Relaxed structures: MnCoGe

Films of MnCoGe with (010) faces were cut to different thicknesses. Each has the bulk's composition, and bare surfaces. The in-plane lattice was held at the bulk's, and all atoms relaxed.

MnCoGe (Pnma), spin-polarized, relaxed in r2SCAN+rVV10:
{"group": "Pnma", "cell": {"a": 5.866, "b": 3.811, "c": 6.886}, "sites": [["Co", "4c", 0.1613, 0.25, 0.4421], ["Ge", "4c", 0.2304, 0.75, 0.6186], ["Mn", "4c", 0.0162, 0.25, 0.8065]]}

The (010) surface of MnCoGe (Pnma), 3.7 Å film, spin-polarized, relaxed in r2SCAN:
12
Lattice="6.8934 0 0 0 5.9061 0 0 0 14.8609" pbc="T T F"
Co 6.29 1.654 6.223
Co 4.051 4.607 6.223
Ge 3.79 1.26 6.268
Ge 6.551 4.214 6.268
Mn 1.499 0.023 6.929
Mn 1.948 2.976 6.929
Mn 4.945 2.93 7.932
Mn 5.395 5.883 7.932
Co 2.843 1.299 8.638
Ge 0.343 1.693 8.593
Co 0.604 4.252 8.638
Ge 3.104 4.646 8.593

The (010) surface of MnCoGe (Pnma), 3.7 Å film, spin-polarized, relaxed in PBEsol:
12
Lattice="6.9855 0 0 0 5.699 0 0 0 14.8609" pbc="T T F"
Ge 3.78 1.015 6.367
Co 6.157 1.512 6.365
Ge 6.698 3.864 6.367
Co 4.322 4.361 6.365
Mn 1.352 0.102 6.864
Mn 2.141 2.952 6.864
Mn 4.844 2.747 7.997
Mn 5.634 5.597 7.997
Co 2.664 1.338 8.496
Ge 0.287 1.835 8.493
Co 0.829 4.187 8.496
Ge 3.205 4.684 8.493

The (010) surface of MnCoGe (Pnma), 5.6 Å film, spin-polarized, relaxed in r2SCAN:
18
Lattice="6.8934 0 0 0 5.9061 0 0 0 16.7217" pbc="T T F"
Ge 3.986 1.386 6.22
Ge 6.354 4.339 6.22
Mn 1.578 0.029 6.461
Co 6.319 1.907 6.471
Mn 1.868 2.982 6.461
Co 4.021 4.86 6.471
Mn 5.419 0.007 8.361
Co 3.047 0.965 8.361
Ge 0.722 1.557 8.361
Mn 4.921 2.96 8.361
Co 0.4 3.918 8.361
Ge 2.725 4.51 8.361
Mn 1.578 0.029 10.261
Co 6.319 1.907 10.251
Mn 1.868 2.982 10.261
Co 4.021 4.86 10.251
Ge 3.986 1.386 10.501
Ge 6.354 4.339 10.501

The (010) surface of MnCoGe (Pnma), 5.6 Å film, spin-polarized, relaxed in PBEsol:
18
Lattice="6.9855 0 0 0 5.699 0 0 0 16.7217" pbc="T T F"
Ge 4.067 1.432 6.322
Ge 6.411 4.281 6.322
Mn 1.902 2.774 6.549
Mn 1.591 5.623 6.549
Co 6.385 1.881 6.581
Co 4.094 4.731 6.581
Mn 5.489 0.125 8.361
Co 3.051 0.874 8.361
Ge 0.726 1.379 8.361
Mn 4.989 2.975 8.361
Co 0.442 3.723 8.361
Ge 2.767 4.229 8.361
Co 6.385 1.881 10.141
Co 4.094 4.731 10.141
Mn 1.902 2.774 10.172
Mn 1.591 5.623 10.172
Ge 4.067 1.432 10.4
Ge 6.411 4.281 10.4

The (010) surface of MnCoGe (Pnma), 7.4 Å film, spin-polarized, relaxed in r2SCAN:
24
Lattice="6.8934 0 0 0 5.9061 0 0 0 18.5826" pbc="T T F"
Ge 4.029 1.246 6.177
Ge 6.311 4.199 6.177
Co 6.358 1.803 6.463
Mn 1.957 2.882 6.52
Co 3.982 4.756 6.463
Mn 1.489 5.835 6.52
Mn 5.455 0.013 8.199
Mn 4.885 2.966 8.199
Co 3.028 0.914 8.279
Co 0.419 3.867 8.279
Ge 0.745 1.53 8.402
Ge 2.701 4.483 8.402
Ge 4.192 1.423 10.18
Ge 6.148 4.376 10.18
Co 6.474 2.039 10.303
Co 3.866 4.992 10.303
Mn 2.008 2.94 10.383
Mn 1.439 5.893 10.383
Mn 5.404 0.072 12.062
Co 2.911 1.15 12.12
Mn 4.936 3.025 12.062
Co 0.535 4.103 12.12
Ge 0.583 1.707 12.405
Ge 2.864 4.66 12.405

The (010) surface of MnCoGe (Pnma), 7.4 Å film, spin-polarized, relaxed in PBEsol:
24
Lattice="6.9855 0 0 0 5.699 0 0 0 18.5826" pbc="T T F"
Ge 4.176 1.348 6.258
Ge 6.302 4.198 6.258
Co 6.517 1.831 6.626
Co 3.961 4.68 6.626
Mn 2.082 2.7 6.652
Mn 1.411 5.549 6.652
Mn 5.573 0.137 8.182
Mn 4.905 2.987 8.182
Co 3.068 0.863 8.288
Co 0.425 3.713 8.288
Ge 0.821 1.418 8.488
Ge 2.672 4.267 8.488
Ge 4.314 1.432 10.094
Ge 6.164 4.281 10.094
Co 6.561 1.986 10.295
Co 3.917 4.836 10.295
Mn 2.081 2.712 10.4
Mn 1.412 5.562 10.4
Mn 5.574 0.15 11.931
Mn 4.904 2.999 11.931
Co 3.024 1.019 11.957
Co 0.469 3.868 11.957
Ge 0.684 1.501 12.325
Ge 2.809 4.351 12.325

The (010) surface of MnCoGe (Pnma), 7.4 Å film, spin-polarized, relaxed in r2SCAN+rVV10:
24
Lattice="6.884 0 0 0 5.866 0 0 0 18.5826" pbc="T T F"
Ge 4.021 1.254 6.184
Ge 6.305 4.187 6.184
Co 6.35 1.789 6.47
Mn 1.946 2.868 6.515
Co 3.975 4.722 6.47
Mn 1.496 5.801 6.515
Mn 5.446 0.02 8.204
Mn 4.88 2.953 8.204
Co 3.024 0.913 8.285
Co 0.418 3.846 8.285
Ge 0.747 1.515 8.403
Ge 2.695 4.448 8.403
Ge 4.189 1.418 10.179
Ge 6.137 4.351 10.179
Co 6.466 2.02 10.298
Co 3.86 4.953 10.298
Mn 2.004 2.913 10.378
Mn 1.438 5.846 10.378
Mn 5.388 0.065 12.067
Co 2.908 1.144 12.112
Mn 4.938 2.998 12.067
Co 0.534 4.077 12.112
Ge 0.579 1.679 12.398
Ge 2.863 4.612 12.398
